Relaxed structures: RuCo5Al6

Films of RuCo5Al6 with (010) faces were cut to different thicknesses. Each has the bulk's composition, and bare surfaces. Indices refer to the conventional cell of the ordered crystal (Cmmm). On the cubic axes of the simpler crystal in which Co and Ru aren't told apart, (010) is of the type {110}. The in-plane lattice was held at the bulk's, and all atoms relaxed.

The (010) surface of RuCo5Al6 (Cmmm), 6.0 Å film, relaxed in r2SCAN:
12
Lattice="5.7139 0.0009 0 -0.0006 4.0337 0 0 0 17.0788" pbc="T T F"
Al 1.404 2.017 6.453
Al 4.309 2.017 6.453
Co 0 0 6.599
Co 2.857 0 6.557
Al 1.399 0 8.539
Al 4.315 0.001 8.539
Co 0 2.017 8.539
Ru 2.857 2.017 8.539
Co 0 0 10.48
Co 2.857 0 10.522
Al 1.404 2.017 10.626
Al 4.309 2.017 10.626

The (010) surface of RuCo5Al6 (Cmmm), 6.0 Å film, relaxed in PBEsol:
12
Lattice="5.7112 0.0009 0 -0.0006 4.0309 0 0 0 17.0788" pbc="T T F"
Al 1.405 2.016 6.444
Al 4.306 2.016 6.444
Co 0 0 6.598
Co 2.856 0 6.575
Al 1.39 0 8.539
Al 4.321 0.001 8.539
Co 0 2.015 8.539
Ru 2.855 2.016 8.539
Co 0 0 10.48
Co 2.856 0 10.503
Al 1.405 2.016 10.635
Al 4.306 2.016 10.635

The (010) surface of RuCo5Al6 (Cmmm), 12.1 Å film, relaxed in r2SCAN:
24
Lattice="5.7139 0.0009 0 -0.0006 4.0337 0 0 0 23.1268" pbc="T T F"
Al 1.403 2.017 6.438
Al 4.31 2.017 6.438
Co 2.857 0 6.546
Co 0 0 6.596
Al 1.401 0 8.528
Al 4.313 0.001 8.528
Ru 2.857 2.017 8.541
Co 0 2.017 8.567
Co 0 0 10.568
Co 2.857 0 10.58
Al 1.425 2.017 10.572
Al 4.289 2.017 10.572
Co 2.857 2.017 12.546
Al 1.425 0 12.555
Al 4.289 0.001 12.555
Co 0 2.017 12.559
Co 0 0 14.56
Ru 2.857 0 14.586
Al 1.401 2.017 14.599
Al 4.312 2.017 14.599
Co 0 2.017 16.53
Co 2.857 2.017 16.581
Al 1.403 0 16.689
Al 4.31 0.001 16.689

The (010) surface of RuCo5Al6 (Cmmm), 12.1 Å film, relaxed in PBEsol:
24
Lattice="5.7112 0.0009 0 -0.0006 4.0309 0 0 0 23.1268" pbc="T T F"
Al 1.401 2.016 6.423
Al 4.31 2.016 6.423
Co 0 0 6.609
Co 2.856 0 6.568
Al 1.395 0 8.543
Al 4.316 0.001 8.543
Ru 2.855 2.016 8.535
Co 0 2.015 8.566
Co 0 0 10.576
Co 2.856 0 10.581
Al 1.423 2.016 10.569
Al 4.287 2.016 10.569
Co 2.855 2.016 12.546
Al 1.423 0 12.558
Al 4.288 0.001 12.558
Co 0 2.015 12.551
Co 0 0 14.56
Ru 2.856 0 14.592
Al 1.395 2.016 14.584
Al 4.316 2.016 14.584
Co 0 2.015 16.518
Co 2.855 2.016 16.559
Al 1.401 0 16.704
Al 4.31 0.001 16.704

The (010) surface of RuCo5Al6 (Cmmm), 18.1 Å film, relaxed in r2SCAN:
36
Lattice="5.7139 0.0009 0 -0.0006 4.0337 0 0 0 29.1749" pbc="T T F"
Al 1.402 2.017 6.431
Al 4.312 2.017 6.431
Co 2.857 0 6.544
Co 0 0 6.595
Al 1.401 0 8.525
Al 4.313 0.001 8.525
Ru 2.857 2.017 8.535
Co 0 2.017 8.564
Co 0 0 10.57
Co 2.857 0 10.579
Al 1.425 2.017 10.565
Al 4.288 2.017 10.565
Al 1.423 0 12.548
Al 4.291 0.001 12.548
Co 2.857 2.017 12.543
Co 0 2.017 12.56
Co 0 0 14.587
Ru 2.857 0 14.587
Al 1.402 2.017 14.587
Al 4.312 2.017 14.587
Al 1.423 0 16.627
Al 4.291 0.001 16.627
Co 0 2.017 16.615
Co 2.857 2.017 16.632
Co 0 0 18.605
Co 2.857 0 18.596
Al 1.425 2.017 18.61
Al 4.288 2.017 18.61
Al 1.401 0 20.65
Al 4.313 0.001 20.65
Co 0 2.017 20.611
Ru 2.857 2.017 20.64
Co 0 0 22.58
Co 2.857 0 22.631
Al 1.402 2.017 22.744
Al 4.312 2.017 22.744

The (010) surface of RuCo5Al6 (Cmmm), 18.1 Å film, relaxed in PBEsol:
36
Lattice="5.7112 0.0009 0 -0.0006 4.0309 0 0 0 29.1749" pbc="T T F"
Al 1.401 2.016 6.421
Al 4.309 2.016 6.421
Co 0 0 6.608
Co 2.856 0 6.567
Al 1.395 0 8.541
Al 4.316 0.001 8.541
Ru 2.855 2.016 8.534
Co 0 2.015 8.566
Co 0 0 10.578
Co 2.856 0 10.581
Al 1.424 2.016 10.567
Al 4.287 2.016 10.567
Al 1.421 0 12.548
Al 4.29 0.001 12.548
Co 2.855 2.016 12.55
Co 0 2.015 12.562
Co 0 0 14.587
Ru 2.856 0 14.587
Al 1.397 2.016 14.587
Al 4.313 2.016 14.587
Al 1.421 0 16.627
Al 4.29 0.001 16.627
Co 0 2.015 16.613
Co 2.855 2.016 16.625
Co 0 0 18.597
Co 2.856 0 18.594
Al 1.424 2.016 18.608
Al 4.287 2.016 18.608
Al 1.395 0 20.634
Al 4.316 0.001 20.634
Co 0 2.015 20.609
Ru 2.855 2.016 20.641
Co 0 0 22.567
Co 2.856 0 22.608
Al 1.401 2.016 22.754
Al 4.309 2.016 22.754
